Relaxed structures: Mg4Pb4Te3SSe4

In Mg4Pb4Te3SSe4, every Pb atom was replaced by Ge, Cd or Sn. Each began in the structure of Mg4Pb4Te3SSe4, and the atoms and the lattice relaxed within its symmetry.

Mg4Pb4Te3SSe4 (P1), relaxed in r2SCAN (VASP):
16
Lattice="7.1455 -2.093 0.0318 -1.2633 4.1953 7.1346 -1.2647 -4.1816 7.1264" pbc="T T T"
Te 1.118 0.001 2.631
Te 4.726 -2.097 4.504
Pb 2.473 0.007 5.425
Pb 2.579 -4.211 5.488
Se 0.54 -2.115 6.215
Se 0.344 2.102 6.177
Mg 5.843 -2.024 7.192
Se 4.303 -4.168 8.079
Se 4.23 -0.001 8.111
Pb 2.056 2.155 8.812
Pb 2.152 -2.127 8.922
Te -0.037 0.003 9.778
Mg 5.117 -3.983 10.818
Mg 5.126 -0.165 10.778
S 3.611 -2.057 11.649
Mg 4.522 -2.125 14.09

Mg4Ge4Te3SSe4 (P1), relaxed in PBEsol (VASP):
16
Lattice="6.597 -1.9889 0.0066 -1.1784 4.0314 6.885 -1.2071 -4.0254 6.8764" pbc="T T T"
Ge 3.056 -1.914 1.634
Te 1.148 0.021 2.559
Te 4.238 -1.968 4.314
Ge 2.282 -0.038 5.248
Se 0.572 2.07 6.023
Se 0.631 -1.977 6.07
Mg 5.306 1.985 6.741
Mg -1.157 0.014 6.906
Se 3.703 -0.005 7.715
Se 3.726 -3.997 7.77
Ge 1.857 -2.067 8.424
Te 0.088 0.022 9.501
Mg 4.613 -0.152 10.277
Mg 4.653 -3.779 10.42
S 3.1 -1.907 11.3
Ge 1.293 -0.131 12.133

Mg4Cd4Te3SSe4 (P1), relaxed in PBEsol (VASP):
16
Lattice="6.6836 -1.9936 -0.0276 -1.2338 4.0117 6.8777 -1.2533 -4.0293 6.8843" pbc="T T T"
Cd 3.128 -1.931 1.556
Te 1.087 0.008 2.599
Te 4.241 -1.974 4.266
Cd 2.358 -4.018 5.275
Cd 2.252 -0.059 5.27
Se 0.57 2.035 5.992
Se 0.436 -2.07 6.08
Mg -1.194 0.004 6.859
Se 3.714 0.01 7.633
Se 3.699 -3.975 7.683
Cd 1.93 -2.094 8.622
Te 0.074 -0.028 9.428
Mg 4.704 -3.833 10.359
Mg 4.738 -0.156 10.434
S 3.15 -1.989 11.141
Mg 4.114 -2.042 13.536

Mg4Sn4Te3SSe4 (P1), relaxed in PBEsol (VASP):
16
Lattice="6.9535 -2.0563 0.0207 -1.2368 4.1323 7.0214 -1.2446 -4.1194 7.0124" pbc="T T T"
Te 1.106 -0.001 2.594
Te 4.528 -2.058 4.406
Sn 2.411 0.011 5.339
Sn 2.512 -4.153 5.403
Se 0.568 -2.07 6.128
Se 0.356 2.072 6.077
Mg 5.702 -2.009 7.056
Se 4.149 -4.101 7.941
Se 4.048 -0.011 7.973
Sn 1.989 2.129 8.653
Sn 2.096 -2.094 8.787
Te 0.022 0.008 9.635
Mg 4.954 -3.917 10.618
Mg 4.979 -0.152 10.603
S 3.423 -2.011 11.438
Mg 4.359 -2.09 13.859

Mg4Cd4Te3SSe4 (P1), held on the lattice of Mg4Pb4Te3SSe4, relaxed in r2SCAN (VASP):
16
Lattice="7.1459 -2.0939 0.0312 -1.2643 4.1958 7.134 -1.2647 -4.1813 7.1254" pbc="T T T"
Cd 3.217 -1.755 1.628
Te 1.635 0.361 2.872
Mg -0.404 2.22 3.922
Mg -0.614 -2.432 4.095
Te 4.929 -2.223 4.067
Cd 2.621 -3.621 5.426
Cd 2.096 -0.075 5.624
Se 0.444 -2.125 6.438
Se 0.313 2.051 6.486
Mg 5.383 1.798 6.752
Mg 5.759 -2.13 6.913
Se 3.967 -4.489 7.544
Se 3.851 -0.345 7.627
Cd 2.284 -1.82 9.318
Te 0.175 0.213 9.932
S 3.807 -2.278 11.42

Mg4Cd4Te3SSe4 (P1), held on the lattice of Mg4Pb4Te3SSe4, relaxed in PBEsol (VASP):
16
Lattice="7.0353 -2.0776 0.0251 -1.2515 4.1605 7.0866 -1.2534 -4.1564 7.0839" pbc="T T T"
Cd 3.23 -1.848 1.586
Te 1.547 0.262 2.806
Te 4.8 -2.174 4.057
Cd 2.569 -3.587 5.384
Cd 2.083 -0.087 5.547
Se 0.412 -2.174 6.412
Se 0.333 1.999 6.452
Mg 5.468 1.948 6.735
Mg 5.638 -2.11 6.972
Se 3.902 -4.355 7.546
Se 3.74 -0.262 7.612
Cd 2.246 -1.925 9.191
Te 0.154 0.138 9.846
Mg -1.676 -1.931 10.96
Mg -1.87 1.766 11.087
S 3.67 -2.249 11.371
